Relaxed structures: La2ZrN2Se2

In La2ZrN2Se2, every Zr atom was replaced by Ti or Sn. Each began in the structure of La2ZrN2Se2, and the atoms and the lattice relaxed within its symmetry.

La2ZrN2Se2 (I4/mmm), unstable to distortion according to a learned potential, relaxed in PBEsol (VASP):
{"group": "I4/mmm", "cell": {"a": 4.267, "c": 15.126}, "sites": [["La", "4e", 0, 0, 0.3864], ["N", "4c", 0, 0.5, 0], ["Se", "4e", 0, 0, 0.1801], ["Zr", "2a", 0, 0, 0]]}

La2ZrN2Se2 (I4/mmm), unstable to distortion according to a learned potential, relaxed in r2SCAN (VASP):
{"group": "I4/mmm", "cell": {"a": 4.301, "c": 15.398}, "sites": [["La", "4e", 0, 0, 0.3863], ["N", "4c", 0, 0.5, 0], ["Se", "4e", 0, 0, 0.1785], ["Zr", "2a", 0, 0, 0]]}

La2TiN2Se2 (I4/mmm), relaxed in PBEsol (VASP):
{"group": "I4/mmm", "cell": {"a": 4.096, "c": 15.155}, "sites": [["La", "4e", 0, 0, 0.388], ["N", "4c", 0, 0.5, 0], ["Se", "4e", 0, 0, 0.1763], ["Ti", "2a", 0, 0, 0]]}

La2SnN2Se2 (I4/mmm), unstable to distortion according to a learned potential, relaxed in PBEsol (VASP):
{"group": "I4/mmm", "cell": {"a": 4.194, "c": 15.468}, "sites": [["La", "4e", 0, 0, 0.3871], ["N", "4c", 0, 0.5, 0], ["Se", "4e", 0, 0, 0.1796], ["Sn", "2a", 0, 0, 0]]}

La2SnN2Se2 (I4/mmm), unstable to distortion according to a learned potential, relaxed in r2SCAN (VASP):
{"group": "I4/mmm", "cell": {"a": 4.223, "c": 15.725}, "sites": [["La", "4e", 0, 0, 0.3875], ["N", "4c", 0, 0.5, 0], ["Se", "4e", 0, 0, 0.1775], ["Sn", "2a", 0, 0, 0]]}

La2TiN2Se2 (I4/mmm), held on the lattice of La2ZrN2Se2, relaxed in HSE06 (VASP):
{"group": "I4/mmm", "cell": {"a": 4.28, "c": 15.363}, "sites": [["La", "4e", 0, 0, 0.3891], ["N", "4c", 0, 0.5, 0], ["Se", "4e", 0, 0, 0.1728], ["Ti", "2a", 0, 0, 0]]}

La2TiN2Se2 (I4/mmm), held on the lattice of La2ZrN2Se2, relaxed in PBEsol (VASP):
{"group": "I4/mmm", "cell": {"a": 4.267, "c": 15.126}, "sites": [["La", "4e", 0, 0, 0.3886], ["N", "4c", 0, 0.5, 0], ["Se", "4e", 0, 0, 0.1748], ["Ti", "2a", 0, 0, 0]]}

La2TiN2Se2 (I4/mmm), held on the lattice of La2ZrN2Se2, relaxed in r2SCAN (VASP):
{"group": "I4/mmm", "cell": {"a": 4.3, "c": 15.399}, "sites": [["La", "4e", 0, 0, 0.3888], ["N", "4c", 0, 0.5, 0], ["Se", "4e", 0, 0, 0.173], ["Ti", "2a", 0, 0, 0]]}
